Crystal record: TaNb5Ga2N2 (Amm2)

This crystal was built from Ta3GaN (Cmcm) by replacing 83.3% of the Ta by Nb in an ordered pattern.

Method
r2SCAN: meta-GGA DFT, gave the structure
HSE06: hybrid DFT, relaxed for itself
PET-OMat-S: machine-learned potential, relaxed for itself

Computing times, on virtual CPUs of a shared AMD EPYC server
Method | k-points | One run
r2SCAN | 11×11×4 | 2.3 min on 1 CPU
r2SCAN+SOC | 11×11×4 | 2.5 min on 4 CPUs
HSE06 | 10×10×4 | 1.8 min on 8 CPUs
PET-OMat-S | n/a | under 1 s on 1 CPU
One run is the wall time to compute the 10-atom cell from scratch, at fixed geometry with those k-points, plus any analysis of its bands, orbitals and charges, which differs between methods.

HSE06 tends to make a metal's bands too wide and its moments too large, so a GGA is often nearer to measurement. The density of states is a broadened average over interpolated bands, and can be 20% or more from the value at the Fermi level itself.

Properties
Property | r2SCAN | HSE06 | PET-OMat-S
Formation energy (eV/atom) | −0.800 | −0.807 | −0.697
Volume per atom (Å³) | 14.47 | 14.32 | 14.86
Bulk modulus (GPa) | 223 | n/a | 189
Density of states within 0.4 eV of E_F (states/eV per atom) | 0.43 | 0.36 | n/a
Shear modulus (GPa) | 102 | n/a | 80
Debye temperature from elasticity (K) | 451 | n/a | 401

It has no band gap in r2SCAN, and the states at the Fermi level are mainly Nb d. It has none in HSE06 either.

Stability
At 0 K, PBEsol in a DFT program finds no imaginary vibration at the zone centre. Its r2SCAN energy of mixing from Ta3GaN and Nb3GaN in the Cmcm structure is −3 meV/atom.

Structure
The crystal is orthorhombic (Amm2). Its primitive cell in POSCAR format:
TaNb5Ga2N2
1.0
1.6515 -5.2854 0
1.6515 5.2854 0
0 0 8.2915
N Ga Nb Ta
2 2 5 1
Direct
0 0 0.998
0 0 0.502
0.2567 0.7433 0.25
0.7429 0.2571 0.75
0.9536 0.0464 0.25
0.6335 0.3665 0.0508
0.3663 0.6337 0.9484
0.3663 0.6337 0.5516
0.6335 0.3665 0.4492
0.0474 0.9526 0.75